Relaxed structures: Ga7P3As4

One point defect at a time was put into Ga7P3As4: As vacancy (site 2 of 4); As vacancy (site 4 of 4). The perfect cell has 28 atoms. Its lattice was held, and the atoms relaxed.

A neutral As vacancy (site 2 of 4) in Ga7P3As4 (Imm2), 28-atom cell, relaxed in r2SCAN:
27
Lattice="-3.9436 3.9436 0 -3.9436 -3.9436 0 1.9718 1.9718 19.4904" pbc="T T T"
Ga -3.947 -0.137 0.025
Ga -3.947 3.728 0.109
As -5.868 -0.282 1.54
As -2.026 -0.28 1.54
Ga -6.06 1.658 3.039
Ga -1.828 1.658 3.042
As -3.945 2.089 4.216
Ga -0.003 0.551 4.961
Ga -3.946 0.536 6.002
P -6.06 0.17 6.831
P -1.832 0.169 6.831
Ga -1.966 -1.816 8.227
Ga -1.983 2.128 8.226
As -3.947 -1.873 9.684
As -3.946 2.039 9.698
Ga -0.004 0.06 11.146
Ga -3.945 0.06 11.17
P -1.97 0.005 12.521
P -1.979 3.951 12.517
Ga -5.917 1.954 13.894
Ga -1.975 1.96 13.889
P -3.943 1.903 15.254
P -0.006 1.905 15.253
Ga -3.931 -0.089 16.624
Ga -3.961 3.855 16.623
As -1.974 -0.169 18.109
As -1.975 3.807 18.063

A neutral As vacancy (site 2 of 4) in Ga7P3As4 (Imm2), 28-atom cell, relaxed in PBEsol:
27
Lattice="-3.9371 3.9371 0 -3.9371 -3.9371 0 1.9686 1.9686 19.4368" pbc="T T T"
Ga -3.939 -0.118 0.033
Ga -3.939 3.722 0.122
As -5.856 -0.277 1.553
As -2.023 -0.281 1.553
Ga -6.089 1.659 3.056
Ga -1.797 1.66 3.05
As -3.941 2.099 4.194
Ga -0.001 0.555 4.969
Ga -3.939 0.532 5.977
P -6.063 0.157 6.796
P -1.814 0.157 6.796
Ga -1.959 -1.824 8.188
Ga -1.982 2.114 8.188
As -3.939 -1.873 9.645
As -3.939 2.026 9.663
Ga -3.938 0.054 11.138
Ga -0.004 0.057 11.108
P -1.965 0.003 12.485
P -1.976 3.942 12.478
Ga -1.972 1.958 13.848
Ga -5.907 1.949 13.853
P -3.936 1.901 15.211
P -0.006 1.904 15.209
Ga -3.919 -0.085 16.578
Ga -3.962 3.853 16.576
As -1.972 3.81 18.009
As -1.971 -0.163 18.074

A neutral As vacancy (site 4 of 4) in Ga7P3As4 (Imm2), 28-atom cell, relaxed in r2SCAN:
27
Lattice="-3.9436 3.9436 0 -3.9436 -3.9436 0 1.9718 1.9718 19.4904" pbc="T T T"
As -2.267 -0.045 1.229
As -6.211 0.055 1.228
Ga -2.122 -1.967 2.743
Ga -2.203 1.977 2.661
As -4.127 -1.967 4.149
As -4.095 1.976 4.197
Ga -4.048 -0.011 5.636
Ga -0.105 0.02 5.634
P -6 0.008 7.007
P -2.054 0.001 7.008
Ga -1.999 -1.968 8.372
Ga -2.006 1.977 8.367
As -3.951 1.971 9.84
As -0.009 1.981 9.835
Ga -3.882 0.003 11.306
Ga -3.881 3.949 11.284
P -1.874 0.004 12.67
P -1.904 3.948 12.658
Ga -5.778 1.969 14.032
Ga -1.835 1.983 14.031
P -3.793 1.836 15.427
P 0.151 2.116 15.427
Ga -3.423 3.948 16.258
Ga -3.416 0.004 17.291
As -1.873 3.948 18.046
Ga -2.3 1.829 19.219
Ga 1.643 2.123 19.219

A neutral As vacancy (site 4 of 4) in Ga7P3As4 (Imm2), 28-atom cell, relaxed in PBEsol:
27
Lattice="-3.9371 3.9371 0 -3.9371 -3.9371 0 1.9686 1.9686 19.4368" pbc="T T T"
As -2.26 -0.048 1.206
As -6.203 0.055 1.206
Ga -2.2 1.972 2.638
Ga -2.101 -1.965 2.726
As -4.116 -1.963 4.121
As -4.079 1.972 4.187
Ga -4.037 -0.018 5.621
Ga -0.101 0.026 5.618
P -5.989 0.008 6.987
P -2.048 0 6.989
Ga -2.005 1.974 8.345
Ga -1.995 -1.966 8.351
As -3.946 1.966 9.821
As -0.012 1.979 9.814
Ga -3.877 0.002 11.291
Ga -3.88 3.944 11.263
P -1.909 3.942 12.634
P -1.874 0.004 12.652
Ga -5.779 1.962 14.008
Ga -1.844 1.983 14.007
P -3.798 1.819 15.401
P 0.138 2.125 15.399
Ga -3.425 3.941 16.222
Ga -3.402 0.002 17.221
As -1.855 3.943 18.003
Ga -2.294 1.801 19.147
Ga 1.643 2.156 19.139
